Relaxed structures: VPd2NiGe2

Films of VPd2NiGe2 with (001) faces were cut to different thicknesses. Each has the bulk's composition, and bare surfaces. Indices refer to the conventional cell of the ordered crystal (P21/m). The in-plane lattice was held at the bulk's, and all atoms relaxed.

The (001) surface of VPd2NiGe2 (P21/m), 7.2 Å film, spin-polarized, relaxed in PBEsol:
12
Lattice="3.3912 0 0 0 6.7709 0 0 0 20.0282" pbc="T T F"
Ge 0.848 3.258 6.707
V 2.543 4.965 7.37
Pd 2.543 2.064 8.035
Pd 0.848 6.589 8.603
Ni 0.848 3.966 9.071
Ge 0.848 1.828 10.034
Ge 2.543 5.32 9.994
Ni 2.543 3.182 10.957
Pd 2.543 0.56 11.425
Pd 0.848 5.085 11.993
V 0.848 2.184 12.658
Ge 2.543 3.891 13.321

The (001) surface of VPd2NiGe2 (P21/m), 7.2 Å film, spin-polarized, relaxed in r2SCAN (doubtful):
12
Lattice="3.4358 0 0 0 6.8702 0 0 0 20.0282" pbc="T T F"
Ge 0.859 3.233 6.733
V 2.577 5.039 7.292
Pd 2.577 2.118 8.083
Pd 0.859 6.695 8.653
Ni 0.859 4.039 9.107
Ge 2.577 5.386 9.955
Ge 0.859 1.867 10.074
Ni 2.577 3.214 10.921
Pd 2.577 0.559 11.375
Pd 0.859 5.135 11.945
V 0.859 2.215 12.736
Ge 2.577 4.02 13.296

The (001) surface of VPd2NiGe2 (P21/m), 21.6 Å film, spin-polarized, relaxed in PBEsol:
36
Lattice="3.3912 0 0 0 6.7709 0 0 0 34.4476" pbc="T T F"
Ge 0.848 3.124 6.746
V 2.543 4.858 7.35
Pd 2.543 2.001 8.098
Pd 0.848 6.549 8.499
Ni 0.848 3.932 9.11
Ge 2.543 5.357 9.946
Ge 0.848 1.736 10.094
Ni 2.543 3.134 10.937
Pd 2.543 0.49 11.642
Pd 0.848 4.955 11.913
V 0.848 2.304 12.748
Ge 2.543 4.038 13.546
Ge 0.848 6.676 13.696
V 2.543 1.633 14.487
Pd 2.543 5.754 15.345
Pd 0.848 3.467 15.537
Ni 0.848 0.807 16.326
Ge 2.543 2.242 17.119
Ge 0.848 5.284 17.329
Ni 2.543 6.72 18.121
Pd 2.543 4.059 18.91
Pd 0.848 1.772 19.103
V 0.848 5.894 19.961
Ge 2.543 0.851 20.752
Ge 0.848 3.488 20.902
V 2.543 5.222 21.7
Pd 2.543 2.571 22.535
Pd 0.848 0.266 22.806
Ni 0.848 4.392 23.51
Ge 2.543 5.791 24.353
Ge 0.848 2.169 24.502
Ni 2.543 3.594 25.338
Pd 2.543 0.978 25.948
Pd 0.848 5.525 26.35
V 0.848 2.668 27.098
Ge 2.543 4.403 27.702

The (001) surface of VPd2NiGe2 (P21/m), 21.6 Å film, spin-polarized, relaxed in r2SCAN (doubtful):
36
Lattice="3.4358 0 0 0 6.8702 0 0 0 34.4476" pbc="T T F"
Ge 0.859 3.243 6.769
V 2.577 5.042 7.317
Pd 2.577 2.101 8.096
Pd 0.859 6.711 8.695
Ni 0.859 4.043 9.13
Ge 2.577 5.401 9.967
Ge 0.859 1.875 10.096
Ni 2.577 3.229 10.955
Pd 2.577 0.523 11.565
Pd 0.859 5.073 11.955
V 0.859 2.37 12.73
Ge 2.577 4.08 13.56
Ge 0.859 6.82 13.689
V 2.577 1.652 14.514
Pd 2.577 5.841 15.314
Pd 0.859 3.528 15.585
Ni 0.859 0.806 16.338
Ge 2.577 2.227 17.131
Ge 0.859 5.41 17.317
Ni 2.577 6.831 18.11
Pd 2.577 4.109 18.862
Pd 0.859 1.796 19.134
V 0.859 5.985 19.933
Ge 2.577 0.816 20.758
Ge 0.859 3.557 20.887
V 2.577 5.267 21.717
Pd 2.577 2.564 22.492
Pd 0.859 0.244 22.883
Ni 0.859 4.408 23.493
Ge 2.577 5.762 24.352
Ge 0.859 2.236 24.481
Ni 2.577 3.593 25.318
Pd 2.577 0.926 25.753
Pd 0.859 5.536 26.352
V 0.859 2.595 27.131
Ge 2.577 4.394 27.679
